Relaxed structures from a DFT study of Y on Mo's site in MoTe2 (P63/mmc)

They can include metastable forms and reference structures, such as a clean host or a free molecule. Learned potentials proposed many of the starting structures, and made any amorphous part.

A periodic cell (Mo17Te36Y, charge -1, net moment 2 μB), relaxed in r2SCAN+rVV10 with forces of up to 0.12 eV/Å left:
54
Lattice="10.6266 0 0 5.3133 9.2029 0 0 0 14.1809" pbc="T T T"
Te 1.936 0.926 1.652
Te 8.719 0.946 1.657
Te 5.326 1.001 1.682
Te 10.625 4.288 1.654
Te 8.887 7.176 1.694
Te 12.378 7.186 1.684
Te 3.504 4.07 1.794
Te 7.105 4.079 1.786
Te 5.312 7.185 1.792
Mo 3.656 1.966 3.542
Mo 6.991 1.983 3.542
Y 10.642 2.053 3.542
Mo 5.301 5.102 3.542
Mo 8.842 5.231 3.544
Mo 12.384 5.252 3.542
Mo 7.188 8.112 3.541
Mo 14.062 8.134 3.541
Mo 10.633 8.186 3.542
Te 3.504 4.07 5.29
Te 7.105 4.077 5.298
Te 5.312 7.185 5.293
Te 1.939 0.925 5.43
Te 8.719 0.945 5.427
Te 5.326 0.999 5.402
Te 10.625 4.285 5.433
Te 8.887 7.176 5.39
Te 12.38 7.184 5.4
Te 3.544 2.046 8.839
Te 7.081 2.046 8.839
Te 10.625 2.045 8.835
Te 5.311 5.113 8.83
Te 8.851 5.111 8.838
Te 12.398 5.111 8.837
Te 7.081 8.177 8.839
Te 10.624 8.182 8.84
Te 14.169 8.18 8.837
Mo 1.776 1.026 10.631
Mo 5.317 1.028 10.634
Mo 8.859 1.027 10.632
Mo 3.55 4.097 10.632
Mo 7.082 4.096 10.632
Mo 10.63 4.095 10.632
Mo 5.316 7.155 10.632
Mo 8.858 7.161 10.632
Mo 12.402 7.161 10.63
Te 3.542 2.046 12.427
Te 7.084 2.045 12.427
Te 10.626 2.044 12.428
Te 5.311 5.111 12.434
Te 8.851 5.111 12.425
Te 12.399 5.112 12.425
Te 7.081 8.178 12.426
Te 10.626 8.178 12.425
Te 14.168 8.178 12.425

A periodic cell (Mo17Te36Y, charge +1, net moment 2 μB), relaxed in r2SCAN+rVV10:
54
Lattice="10.6266 0 0 5.3133 9.2029 0 0 0 14.1809" pbc="T T T"
Te 1.94 0.919 1.677
Te 8.704 0.935 1.675
Te 5.323 1.007 1.748
Te 10.621 4.299 1.68
Te 8.885 7.178 1.742
Te 12.387 7.179 1.745
Te 3.508 4.073 1.841
Te 7.103 4.081 1.832
Te 5.312 7.179 1.833
Y 10.631 2.05 3.549
Mo 3.629 1.97 3.61
Mo 7.003 1.986 3.606
Mo 5.306 5.108 3.598
Mo 8.854 5.231 3.602
Mo 12.376 5.229 3.611
Mo 7.186 8.119 3.6
Mo 14.073 8.136 3.608
Mo 10.636 8.185 3.596
Te 5.33 1.001 5.441
Te 3.513 4.074 5.352
Te 7.105 4.083 5.356
Te 5.318 7.182 5.355
Te 8.887 7.178 5.447
Te 12.384 7.184 5.446
Te 1.907 0.935 5.461
Te 8.748 0.959 5.47
Te 10.619 4.259 5.464
Te 3.538 2.042 8.792
Te 7.084 2.045 8.794
Te 10.626 2.045 8.792
Te 5.308 5.11 8.785
Te 8.855 5.111 8.794
Te 12.393 5.11 8.793
Te 7.082 8.18 8.796
Te 10.625 8.18 8.796
Te 14.169 8.18 8.795
Mo 1.773 1.028 10.583
Mo 5.317 1.027 10.576
Mo 8.862 1.027 10.581
Mo 3.549 4.095 10.574
Mo 7.082 4.097 10.574
Mo 10.63 4.095 10.582
Mo 5.317 7.155 10.576
Mo 8.858 7.161 10.577
Mo 12.401 7.161 10.577
Te 3.546 2.048 12.377
Te 7.083 2.049 12.377
Te 10.626 2.046 12.389
Te 5.312 5.112 12.385
Te 8.849 5.114 12.378
Te 12.403 5.114 12.378
Te 7.082 8.175 12.378
Te 10.626 8.18 12.38
Te 14.17 8.176 12.377

A periodic cell (Mo17Te36Y, net moment 1 μB), relaxed in r2SCAN+rVV10 with forces of up to 0.30 eV/Å left:
54
Lattice="10.6266 0 0 5.3133 9.2029 0 0 0 14.1809" pbc="T T T"
Te 8.893 7.179 1.649
Te 1.933 0.909 1.653
Te 8.721 0.946 1.666
Te 5.321 1.002 1.684
Te 10.607 4.291 1.657
Te 12.377 7.18 1.688
Te 3.513 4.076 1.805
Te 7.107 4.08 1.772
Te 5.313 7.186 1.773
Mo 3.652 1.952 3.542
Mo 6.991 1.993 3.542
Y 10.648 2.057 3.542
Mo 5.338 5.127 3.542
Mo 8.809 5.289 3.544
Mo 12.368 5.256 3.542
Mo 7.218 8.053 3.538
Mo 14.077 8.127 3.541
Mo 10.614 8.176 3.542
Te 3.513 4.076 5.279
Te 7.107 4.078 5.312
Te 5.315 7.188 5.309
Te 1.935 0.909 5.426
Te 8.722 0.944 5.418
Te 5.321 0.999 5.399
Te 10.608 4.289 5.431
Te 8.892 7.181 5.434
Te 12.379 7.18 5.396
Te 3.543 2.048 8.84
Te 7.082 2.047 8.843
Te 10.627 2.045 8.833
Te 5.31 5.111 8.829
Te 8.849 5.112 8.842
Te 12.4 5.111 8.839
Te 7.081 8.178 8.845
Te 10.626 8.182 8.846
Te 14.169 8.178 8.841
Mo 1.774 1.028 10.633
Mo 5.315 1.03 10.633
Mo 8.861 1.027 10.632
Mo 3.549 4.096 10.632
Mo 7.078 4.097 10.633
Mo 10.63 4.093 10.631
Mo 5.315 7.152 10.632
Mo 8.857 7.16 10.633
Mo 12.403 7.158 10.632
Te 3.542 2.048 12.426
Te 7.083 2.047 12.423
Te 10.626 2.045 12.429
Te 5.31 5.111 12.435
Te 8.851 5.111 12.42
Te 12.4 5.111 12.424
Te 7.08 8.176 12.422
Te 10.628 8.18 12.419
Te 14.17 8.177 12.422

A periodic cell (Mo17Te36Y, charge -3), relaxed in r2SCAN+rVV10:
54
Lattice="10.6266 0 0 5.3133 9.2029 0 0 0 14.1809" pbc="T T T"
Te 1.912 0.956 1.639
Te 8.739 0.957 1.63
Te 10.64 4.249 1.642
Te 5.335 1.021 1.713
Te 12.405 7.182 1.72
Te 3.527 4.081 1.8
Te 7.112 4.091 1.778
Te 5.327 7.181 1.779
Te 8.882 7.175 1.751
Mo 3.619 1.976 3.545
Mo 7.033 2.012 3.542
Y 10.631 2.044 3.546
Mo 5.33 5.123 3.544
Mo 8.881 5.174 3.544
Mo 12.376 5.209 3.544
Mo 7.147 8.167 3.545
Mo 10.655 8.201 3.544
Mo 14.121 8.152 3.545
Te 3.527 4.082 5.289
Te 7.113 4.09 5.307
Te 5.327 7.18 5.313
Te 8.882 7.174 5.338
Te 5.337 1.02 5.375
Te 10.639 4.248 5.45
Te 12.406 7.181 5.368
Te 1.915 0.954 5.45
Te 8.741 0.956 5.455
Te 3.557 2.055 8.839
Te 7.095 2.055 8.84
Te 10.64 2.054 8.837
Te 5.325 5.12 8.823
Te 8.863 5.121 8.838
Te 12.413 5.12 8.836
Te 7.094 8.182 8.837
Te 10.637 8.188 8.837
Te 14.184 8.187 8.836
Mo 1.79 1.03 10.634
Mo 5.328 1.034 10.637
Mo 8.871 1.033 10.635
Mo 3.565 4.104 10.635
Mo 7.092 4.105 10.635
Mo 10.642 4.106 10.637
Mo 5.329 7.159 10.635
Mo 8.868 7.167 10.635
Mo 12.414 7.168 10.633
Te 3.555 2.055 12.434
Te 7.098 2.054 12.434
Te 10.641 2.053 12.434
Te 5.325 5.119 12.448
Te 8.861 5.121 12.434
Te 12.415 5.122 12.432
Te 7.095 8.184 12.432
Te 10.638 8.185 12.434
Te 14.183 8.185 12.43

A periodic cell (Mo17Te36Y, charge -2, net moment 1 μB), relaxed in r2SCAN+rVV10 with forces of up to 0.10 eV/Å left:
54
Lattice="10.6266 0 0 5.3133 9.2029 0 0 0 14.1809" pbc="T T T"
Te 1.92 0.93 1.628
Te 10.62 4.269 1.631
Te 5.323 1.007 1.701
Te 8.744 0.963 1.659
Te 8.879 7.177 1.7
Te 12.388 7.182 1.709
Te 3.508 4.071 1.81
Te 7.098 4.082 1.776
Te 5.311 7.173 1.776
Mo 3.619 1.949 3.544
Mo 7.01 1.992 3.54
Y 10.673 2.067 3.54
Mo 5.324 5.117 3.542
Mo 8.841 5.225 3.542
Mo 12.353 5.226 3.541
Mo 7.167 8.113 3.543
Mo 14.095 8.147 3.543
Mo 10.634 8.191 3.543
Te 3.508 4.072 5.275
Te 7.099 4.08 5.306
Te 5.311 7.172 5.31
Te 5.325 1.006 5.384
Te 8.747 0.962 5.419
Te 8.88 7.176 5.386
Te 12.389 7.181 5.376
Te 1.92 0.93 5.457
Te 10.62 4.267 5.453
Te 3.544 2.048 8.838
Te 7.082 2.047 8.841
Te 10.627 2.046 8.834
Te 5.31 5.111 8.823
Te 8.848 5.112 8.838
Te 12.399 5.112 8.836
Te 7.08 8.175 8.838
Te 10.623 8.181 8.838
Te 14.17 8.18 8.837
Mo 1.776 1.024 10.631
Mo 5.315 1.026 10.635
Mo 8.86 1.027 10.632
Mo 3.55 4.096 10.632
Mo 7.077 4.097 10.633
Mo 10.628 4.097 10.633
Mo 5.314 7.15 10.632
Mo 8.855 7.159 10.632
Mo 12.4 7.16 10.63
Te 3.542 2.047 12.428
Te 7.085 2.046 12.428
Te 10.628 2.045 12.429
Te 5.31 5.111 12.441
Te 8.848 5.112 12.426
Te 12.401 5.114 12.426
Te 7.08 8.175 12.425
Te 10.625 8.177 12.426
Te 14.169 8.177 12.423

A periodic cell (Mo37Te76Y, charge -1, net moment 2 μB), relaxed in r2SCAN+rVV10:
114
Lattice="-12.3977 -9.2029 0 -14.1688 6.1353 0 -7.0844 0 -14.1809" pbc="T T T"
Te -17.534 -8.294 -12.506
Te -19.499 -4.907 -12.517
Te -28.257 -2.097 -12.474
Te -17.721 -1.961 -12.474
Te -9.036 0.915 -12.513
Te -17.657 4.036 -12.463
Te -16.008 -5.151 -12.371
Te -26.547 -5.135 -12.432
Te -23.015 -5.131 -12.417
Te -24.777 -2.055 -12.432
Te -14.212 -2.076 -12.437
Te -10.708 -2.107 -12.447
Te -21.279 -1.981 -12.442
Te -26.604 0.988 -12.438
Te -23.053 1.044 -12.443
Te -15.954 1.013 -12.444
Te -12.468 0.991 -12.444
Te -19.51 1.052 -12.431
Te -21.273 4.127 -12.394
Mo -15.792 -7.273 -10.635
Y -19.49 -7.15 -10.634
Mo -28.315 -4.113 -10.636
Mo -24.787 -4.102 -10.636
Mo -14.191 -4.111 -10.635
Mo -21.301 -3.99 -10.635
Mo -17.751 -3.915 -10.635
Mo -26.555 -1.052 -10.635
Mo -12.454 -1.054 -10.637
Mo -8.989 -1.081 -10.635
Mo -23.037 -0.978 -10.635
Mo -19.485 -0.99 -10.635
Mo -15.962 -1.019 -10.636
Mo -24.846 2.007 -10.635
Mo -17.709 2.03 -10.636
Mo -14.203 2.022 -10.636
Mo -10.725 2.004 -10.637
Mo -21.289 2.058 -10.635
Mo -19.37 5.016 -10.635
Te -16.007 -5.152 -8.9
Te -23.015 -5.133 -8.856
Te -21.273 4.127 -8.875
Te -17.533 -8.295 -8.764
Te -12.436 -5.149 -8.832
Te -19.499 -4.906 -8.752
Te -28.256 -2.098 -8.797
Te -24.776 -2.057 -8.839
Te -14.211 -2.075 -8.835
Te -10.71 -2.107 -8.823
Te -21.278 -1.981 -8.828
Te -17.72 -1.96 -8.797
Te -9.038 0.915 -8.757
Te -23.052 1.044 -8.827
Te -15.954 1.012 -8.829
Te -12.467 0.991 -8.83
Te -19.509 1.052 -8.84
Te -17.657 4.035 -8.809
Te -14.149 4.068 -8.84
Te -19.479 -7.157 -5.356
Te -15.93 -7.155 -5.34
Te -12.395 -7.159 -5.329
Te -24.796 -4.087 -5.341
Te -21.259 -4.085 -5.345
Te -17.704 -4.085 -5.347
Te -14.168 -4.091 -5.341
Te -10.631 -4.093 -5.339
Te -23.027 -1.023 -5.338
Te -19.482 -1.02 -5.343
Te -15.937 -1.019 -5.34
Te -12.398 -1.024 -5.344
Te -8.855 -1.029 -5.347
Te -5.312 -1.029 -5.343
Te -21.254 2.046 -5.345
Te -17.712 2.044 -5.34
Te -14.17 2.048 -5.342
Te -10.631 2.047 -5.348
Te -15.939 5.114 -5.336
Mo -19.48 -5.11 -3.556
Mo -8.855 1.022 -3.557
Mo -5.311 1.022 -3.553
Mo -14.168 -8.182 -3.534
Mo -23.026 -5.113 -3.546
Mo -15.939 -5.109 -3.544
Mo -12.398 -5.111 -3.536
Mo -8.854 -5.111 -3.546
Mo -24.792 -2.047 -3.534
Mo -21.252 -2.043 -3.544
Mo -17.709 -2.043 -3.546
Mo -14.168 -2.045 -3.544
Mo -10.626 -2.044 -3.546
Mo -7.084 -2.048 -3.545
Mo -19.484 1.023 -3.545
Mo -15.939 1.025 -3.542
Mo -12.4 1.023 -3.547
Mo -17.711 4.088 -3.543
Mo -14.168 4.089 -3.543
Te -21.25 -4.093 -1.753
Te -8.853 -1.018 -1.754
Te -10.624 2.041 -1.754
Te -7.085 2.047 -1.76
Te -15.946 -7.155 -1.747
Te -12.396 -7.157 -1.735
Te -24.794 -4.097 -1.743
Te -17.713 -4.09 -1.749
Te -14.174 -4.087 -1.744
Te -10.621 -4.086 -1.745
Te -7.086 -4.091 -1.745
Te -23.019 -1.018 -1.744
Te -19.48 -1.022 -1.749
Te -15.94 -1.021 -1.747
Te -12.397 -1.021 -1.748
Te -5.314 -1.02 -1.749
Te -17.713 2.044 -1.747
Te -14.167 2.047 -1.744
Te -15.941 5.107 -1.742

A periodic cell (Mo37Te76Y, net moment 1 μB), relaxed in r2SCAN+rVV10:
114
Lattice="-12.3977 -9.2029 0 -14.1688 6.1353 0 -7.0844 0 -14.1809" pbc="T T T"
Te -17.512 -8.279 -12.511
Te -19.477 -4.887 -12.506
Te -28.24 -2.076 -12.464
Te -10.696 -2.1 -12.459
Te -17.697 -1.952 -12.476
Te -21.259 -1.944 -12.469
Te -9.038 0.918 -12.506
Te -12.472 0.992 -12.471
Te -17.638 4.047 -12.47
Te -26.527 -5.118 -12.432
Te -22.976 -5.127 -12.394
Te -15.97 -5.131 -12.391
Te -14.189 -2.063 -12.434
Te -24.755 -2.042 -12.44
Te -26.58 1.004 -12.44
Te -15.935 1.029 -12.445
Te -23.031 1.056 -12.439
Te -19.484 1.062 -12.433
Te -21.249 4.136 -12.399
Y -19.467 -7.152 -10.635
Mo -15.783 -7.236 -10.635
Mo -28.305 -4.103 -10.637
Mo -24.762 -4.079 -10.636
Mo -14.169 -4.103 -10.635
Mo -21.251 -3.911 -10.637
Mo -17.7 -3.912 -10.636
Mo -8.981 -1.106 -10.635
Mo -26.523 -1.039 -10.635
Mo -23.012 -0.98 -10.635
Mo -19.47 -0.987 -10.637
Mo -15.945 -1.006 -10.637
Mo -12.426 -1.032 -10.635
Mo -24.826 2.026 -10.634
Mo -17.686 2.049 -10.637
Mo -14.173 2.033 -10.636
Mo -10.765 1.972 -10.636
Mo -21.262 2.071 -10.636
Mo -19.344 5.031 -10.636
Te -22.976 -5.127 -8.88
Te -15.97 -5.13 -8.88
Te -21.248 4.135 -8.872
Te -17.511 -8.283 -8.76
Te -12.41 -5.133 -8.83
Te -19.476 -4.887 -8.766
Te -28.238 -2.077 -8.807
Te -14.189 -2.062 -8.838
Te -10.696 -2.099 -8.811
Te -24.754 -2.043 -8.831
Te -17.696 -1.952 -8.798
Te -21.259 -1.945 -8.803
Te -9.037 0.92 -8.763
Te -15.935 1.028 -8.83
Te -12.47 0.993 -8.8
Te -23.03 1.055 -8.831
Te -19.483 1.062 -8.84
Te -17.636 4.046 -8.803
Te -14.13 4.085 -8.841
Te -19.481 -7.157 -5.356
Te -15.931 -7.156 -5.341
Te -12.396 -7.158 -5.328
Te -24.794 -4.088 -5.34
Te -21.259 -4.085 -5.344
Te -17.704 -4.086 -5.346
Te -14.167 -4.09 -5.34
Te -10.629 -4.092 -5.337
Te -23.027 -1.022 -5.336
Te -19.482 -1.02 -5.341
Te -15.937 -1.02 -5.339
Te -12.398 -1.023 -5.34
Te -8.854 -1.028 -5.344
Te -5.313 -1.029 -5.344
Te -21.254 2.045 -5.345
Te -17.712 2.044 -5.34
Te -14.17 2.048 -5.342
Te -10.632 2.048 -5.345
Te -15.939 5.114 -5.336
Mo -19.48 -5.11 -3.556
Mo -8.856 1.023 -3.556
Mo -5.314 1.023 -3.555
Mo -14.169 -8.18 -3.535
Mo -23.026 -5.112 -3.545
Mo -15.939 -5.11 -3.546
Mo -12.398 -5.111 -3.535
Mo -8.854 -5.111 -3.545
Mo -24.794 -2.047 -3.535
Mo -21.253 -2.043 -3.544
Mo -17.71 -2.044 -3.546
Mo -14.17 -2.045 -3.544
Mo -10.626 -2.045 -3.545
Mo -7.085 -2.049 -3.545
Mo -19.484 1.024 -3.545
Mo -15.94 1.025 -3.543
Mo -12.401 1.024 -3.546
Mo -17.711 4.089 -3.544
Mo -14.168 4.089 -3.544
Te -21.25 -4.092 -1.754
Te -19.479 -1.021 -1.75
Te -12.397 -1.02 -1.75
Te -8.853 -1.018 -1.754
Te -5.314 -1.02 -1.753
Te -10.624 2.042 -1.754
Te -7.085 2.048 -1.761
Te -15.947 -7.154 -1.749
Te -12.396 -7.158 -1.734
Te -24.795 -4.096 -1.743
Te -17.711 -4.092 -1.75
Te -14.173 -4.088 -1.744
Te -10.621 -4.088 -1.745
Te -7.085 -4.091 -1.745
Te -23.02 -1.019 -1.745
Te -15.94 -1.021 -1.748
Te -17.712 2.045 -1.749
Te -14.168 2.047 -1.744
Te -15.939 5.108 -1.745

A periodic cell (Mo37Te76Y, charge -3), relaxed in r2SCAN+rVV10:
114
Lattice="-12.3977 -9.2029 0 -14.1688 6.1353 0 -7.0844 0 -14.1809" pbc="T T T"
Te -17.549 -8.273 -12.532
Te -19.485 -4.925 -12.529
Te -9.021 0.926 -12.527
Te -26.533 -5.129 -12.434
Te -22.984 -5.136 -12.397
Te -15.982 -5.14 -12.392
Te -28.277 -2.077 -12.446
Te -24.766 -2.054 -12.431
Te -14.2 -2.071 -12.433
Te -10.683 -2.088 -12.44
Te -21.263 -1.978 -12.444
Te -17.711 -1.984 -12.447
Te -26.591 0.995 -12.432
Te -23.039 1.05 -12.432
Te -15.942 1.023 -12.446
Te -12.454 0.992 -12.447
Te -19.49 1.058 -12.434
Te -21.259 4.131 -12.398
Te -17.663 4.058 -12.442
Y -19.479 -7.159 -10.635
Mo -15.839 -7.22 -10.636
Mo -28.294 -4.113 -10.637
Mo -24.775 -4.097 -10.636
Mo -14.182 -4.108 -10.635
Mo -21.256 -3.978 -10.637
Mo -17.714 -3.977 -10.636
Mo -26.535 -1.052 -10.636
Mo -8.95 -1.085 -10.636
Mo -23.023 -0.983 -10.635
Mo -19.482 -0.977 -10.637
Mo -15.945 -0.998 -10.637
Mo -12.44 -1.047 -10.636
Mo -24.837 2.022 -10.634
Mo -17.69 2.031 -10.637
Mo -14.19 2.028 -10.637
Mo -10.729 1.989 -10.637
Mo -21.262 2.062 -10.636
Mo -19.396 5.055 -10.636
Te -22.984 -5.136 -8.877
Te -15.982 -5.141 -8.879
Te -21.258 4.13 -8.874
Te -12.421 -5.142 -8.837
Te -28.277 -2.078 -8.827
Te -24.765 -2.055 -8.839
Te -14.2 -2.07 -8.84
Te -10.684 -2.087 -8.829
Te -21.26 -1.98 -8.829
Te -17.71 -1.983 -8.827
Te -23.037 1.05 -8.838
Te -15.942 1.022 -8.829
Te -12.453 0.992 -8.827
Te -19.49 1.057 -8.839
Te -17.662 4.057 -8.832
Te -14.135 4.074 -8.839
Te -17.549 -8.275 -8.74
Te -19.484 -4.924 -8.744
Te -9.021 0.926 -8.745
Te -19.481 -7.157 -5.357
Te -15.932 -7.155 -5.345
Te -12.397 -7.159 -5.333
Te -24.794 -4.088 -5.344
Te -21.26 -4.085 -5.346
Te -17.705 -4.087 -5.348
Te -14.167 -4.09 -5.344
Te -10.63 -4.092 -5.342
Te -23.026 -1.023 -5.34
Te -19.482 -1.021 -5.345
Te -15.938 -1.021 -5.341
Te -12.398 -1.025 -5.344
Te -8.854 -1.029 -5.347
Te -5.314 -1.028 -5.346
Te -21.254 2.045 -5.346
Te -17.712 2.045 -5.342
Te -14.17 2.046 -5.344
Te -10.631 2.05 -5.348
Te -15.941 5.114 -5.342
Mo -19.481 -5.108 -3.555
Mo -8.857 1.021 -3.556
Mo -5.312 1.022 -3.554
Mo -14.17 -8.182 -3.536
Mo -23.026 -5.111 -3.542
Mo -15.94 -5.109 -3.546
Mo -12.399 -5.11 -3.537
Mo -8.854 -5.111 -3.547
Mo -24.793 -2.047 -3.536
Mo -21.253 -2.043 -3.544
Mo -17.711 -2.044 -3.545
Mo -14.169 -2.045 -3.543
Mo -10.627 -2.045 -3.545
Mo -7.084 -2.048 -3.543
Mo -19.484 1.023 -3.545
Mo -15.94 1.025 -3.544
Mo -12.399 1.023 -3.547
Mo -17.712 4.089 -3.544
Mo -14.168 4.089 -3.546
Te -8.854 -1.02 -1.751
Te -10.625 2.042 -1.751
Te -7.084 2.047 -1.759
Te -15.947 -7.154 -1.747
Te -12.397 -7.158 -1.735
Te -24.796 -4.095 -1.741
Te -21.249 -4.091 -1.747
Te -17.711 -4.091 -1.746
Te -14.172 -4.088 -1.741
Te -10.621 -4.088 -1.743
Te -7.085 -4.092 -1.743
Te -23.02 -1.019 -1.742
Te -19.479 -1.022 -1.746
Te -15.94 -1.02 -1.745
Te -12.397 -1.021 -1.745
Te -5.313 -1.02 -1.747
Te -17.712 2.045 -1.746
Te -14.167 2.046 -1.743
Te -15.939 5.107 -1.743

A periodic cell (Mo37Te76Y, charge -2, net moment 1 μB), relaxed in r2SCAN+rVV10:
114
Lattice="-12.3977 -9.2029 0 -14.1688 6.1353 0 -7.0844 0 -14.1809" pbc="T T T"
Te -17.529 -8.272 -12.509
Te -19.476 -4.907 -12.539
Te -10.701 -2.099 -12.458
Te -9.024 0.925 -12.507
Te -15.937 1.024 -12.45
Te -17.632 4.046 -12.462
Te -26.523 -5.121 -12.43
Te -22.983 -5.124 -12.407
Te -15.964 -5.127 -12.406
Te -28.264 -2.068 -12.445
Te -14.196 -2.065 -12.432
Te -24.754 -2.048 -12.436
Te -21.258 -1.974 -12.439
Te -17.703 -1.983 -12.443
Te -26.583 0.996 -12.431
Te -12.454 0.999 -12.444
Te -23.028 1.057 -12.436
Te -19.485 1.062 -12.434
Te -21.25 4.154 -12.381
Mo -15.824 -7.193 -10.636
Y -19.474 -7.114 -10.635
Mo -28.294 -4.111 -10.637
Mo -24.762 -4.087 -10.635
Mo -14.178 -4.105 -10.634
Mo -21.259 -3.982 -10.636
Mo -17.692 -3.984 -10.635
Mo -8.999 -1.085 -10.635
Mo -26.52 -1.05 -10.636
Mo -23.019 -0.972 -10.635
Mo -19.478 -0.973 -10.636
Mo -15.94 -0.991 -10.637
Mo -12.432 -1.046 -10.636
Mo -24.823 2.028 -10.635
Mo -17.686 2.037 -10.637
Mo -14.191 2.032 -10.636
Mo -10.723 2.009 -10.635
Mo -21.258 2.073 -10.635
Mo -19.331 5.051 -10.637
Te -22.982 -5.124 -8.865
Te -15.965 -5.128 -8.864
Te -21.248 4.155 -8.89
Te -17.528 -8.274 -8.763
Te -12.413 -5.141 -8.838
Te -28.263 -2.07 -8.828
Te -14.197 -2.064 -8.839
Te -10.702 -2.098 -8.812
Te -24.755 -2.049 -8.833
Te -21.256 -1.975 -8.831
Te -17.704 -1.982 -8.83
Te -9.023 0.925 -8.763
Te -15.938 1.023 -8.824
Te -12.454 0.999 -8.828
Te -23.027 1.058 -8.833
Te -19.484 1.062 -8.838
Te -17.632 4.046 -8.813
Te -14.126 4.082 -8.842
Te -19.476 -4.906 -8.732
Te -19.48 -7.158 -5.357
Te -15.931 -7.155 -5.342
Te -12.396 -7.159 -5.331
Te -24.795 -4.087 -5.342
Te -21.26 -4.085 -5.346
Te -17.704 -4.086 -5.348
Te -14.166 -4.09 -5.342
Te -10.63 -4.094 -5.339
Te -23.027 -1.023 -5.339
Te -19.482 -1.021 -5.345
Te -15.937 -1.02 -5.34
Te -12.398 -1.024 -5.343
Te -8.855 -1.029 -5.348
Te -5.311 -1.028 -5.346
Te -21.253 2.046 -5.347
Te -17.711 2.044 -5.341
Te -14.17 2.048 -5.342
Te -10.632 2.047 -5.348
Te -15.939 5.115 -5.339
Mo -19.481 -5.109 -3.556
Mo -8.856 1.021 -3.556
Mo -5.311 1.022 -3.554
Mo -14.169 -8.182 -3.535
Mo -23.026 -5.113 -3.544
Mo -15.939 -5.109 -3.545
Mo -12.398 -5.111 -3.534
Mo -8.853 -5.111 -3.546
Mo -24.792 -2.047 -3.534
Mo -21.252 -2.043 -3.544
Mo -17.71 -2.044 -3.545
Mo -14.168 -2.045 -3.542
Mo -10.626 -2.046 -3.545
Mo -7.083 -2.048 -3.545
Mo -19.484 1.022 -3.545
Mo -15.939 1.024 -3.542
Mo -12.4 1.022 -3.545
Mo -17.711 4.089 -3.543
Mo -14.168 4.09 -3.543
Te -21.25 -4.092 -1.751
Te -8.853 -1.019 -1.752
Te -10.624 2.041 -1.753
Te -7.085 2.048 -1.76
Te -15.947 -7.154 -1.746
Te -12.396 -7.159 -1.733
Te -24.794 -4.096 -1.741
Te -17.713 -4.091 -1.748
Te -14.173 -4.088 -1.742
Te -10.62 -4.088 -1.743
Te -7.084 -4.09 -1.744
Te -23.019 -1.018 -1.742
Te -19.48 -1.022 -1.747
Te -15.94 -1.021 -1.745
Te -12.397 -1.022 -1.745
Te -5.314 -1.02 -1.749
Te -17.713 2.043 -1.747
Te -14.167 2.047 -1.743
Te -15.941 5.107 -1.741

A periodic cell (Mo17Te36Y, net moment 1 μB), relaxed in HSE06:
54
Lattice="10.6266 0 0 5.3133 9.2029 0 0 0 14.1809" pbc="T T T"
Te 1.95 0.907 1.669
Te 8.701 0.932 1.667
Te 5.322 0.994 1.706
Te 10.614 4.307 1.678
Te 8.888 7.181 1.679
Te 12.371 7.182 1.703
Te 3.515 4.075 1.821
Te 7.108 4.084 1.802
Te 5.315 7.186 1.799
Mo 3.657 1.96 3.541
Mo 6.99 1.988 3.541
Y 10.634 2.044 3.542
Mo 5.323 5.121 3.542
Mo 8.837 5.274 3.543
Mo 12.371 5.254 3.543
Mo 7.21 8.081 3.54
Mo 14.065 8.126 3.542
Mo 10.613 8.175 3.542
Te 3.516 4.074 5.263
Te 7.107 4.083 5.282
Te 5.316 7.186 5.285
Te 1.954 0.906 5.412
Te 8.701 0.931 5.416
Te 5.323 0.992 5.377
Te 10.614 4.304 5.409
Te 8.888 7.181 5.404
Te 12.373 7.181 5.381
Te 3.543 2.047 8.862
Te 7.083 2.046 8.864
Te 10.627 2.045 8.859
Te 5.311 5.111 8.855
Te 8.851 5.112 8.864
Te 12.4 5.112 8.861
Te 7.082 8.178 8.865
Te 10.626 8.181 8.864
Te 14.17 8.179 8.863
Mo 1.775 1.028 10.633
Mo 5.316 1.028 10.633
Mo 8.862 1.028 10.632
Mo 3.549 4.096 10.632
Mo 7.081 4.096 10.632
Mo 10.631 4.095 10.632
Mo 5.316 7.154 10.632
Mo 8.858 7.161 10.632
Mo 12.403 7.161 10.632
Te 3.543 2.047 12.403
Te 7.083 2.046 12.402
Te 10.627 2.046 12.406
Te 5.311 5.111 12.409
Te 8.851 5.112 12.399
Te 12.4 5.113 12.402
Te 7.081 8.177 12.4
Te 10.627 8.18 12.4
Te 14.169 8.178 12.401

A periodic cell (Mo17Te36Y, charge -1, net moment 2 μB), relaxed in HSE06:
54
Lattice="10.6266 0 0 5.3133 9.2029 0 0 0 14.1809" pbc="T T T"
Te 1.937 0.926 1.681
Te 8.71 0.939 1.671
Te 5.334 0.994 1.706
Te 10.624 4.303 1.654
Te 8.886 7.169 1.707
Te 12.379 7.188 1.71
Te 3.506 4.072 1.83
Te 7.099 4.074 1.8
Te 5.31 7.183 1.81
Mo 3.662 1.942 3.542
Mo 7.004 1.99 3.542
Y 10.615 2.087 3.542
Mo 5.314 5.113 3.542
Mo 8.834 5.23 3.542
Mo 12.369 5.261 3.542
Mo 7.199 8.105 3.542
Mo 14.068 8.139 3.542
Mo 10.628 8.18 3.542
Te 3.506 4.071 5.254
Te 7.099 4.073 5.283
Te 5.311 7.183 5.275
Te 1.937 0.926 5.401
Te 8.711 0.938 5.413
Te 5.334 0.992 5.378
Te 10.623 4.3 5.431
Te 8.886 7.168 5.377
Te 12.379 7.186 5.374
Te 3.545 2.046 8.862
Te 7.083 2.047 8.862
Te 10.628 2.045 8.858
Te 5.311 5.112 8.853
Te 8.852 5.111 8.862
Te 12.4 5.112 8.86
Te 7.082 8.177 8.862
Te 10.626 8.181 8.862
Te 14.169 8.179 8.861
Mo 1.776 1.025 10.632
Mo 5.317 1.026 10.634
Mo 8.86 1.026 10.632
Mo 3.55 4.095 10.632
Mo 7.082 4.096 10.632
Mo 10.631 4.094 10.632
Mo 5.316 7.155 10.632
Mo 8.858 7.159 10.631
Mo 12.402 7.16 10.631
Te 3.543 2.046 12.404
Te 7.085 2.046 12.403
Te 10.628 2.044 12.406
Te 5.312 5.112 12.411
Te 8.852 5.111 12.402
Te 12.401 5.113 12.403
Te 7.083 8.176 12.402
Te 10.626 8.178 12.402
Te 14.169 8.178 12.402
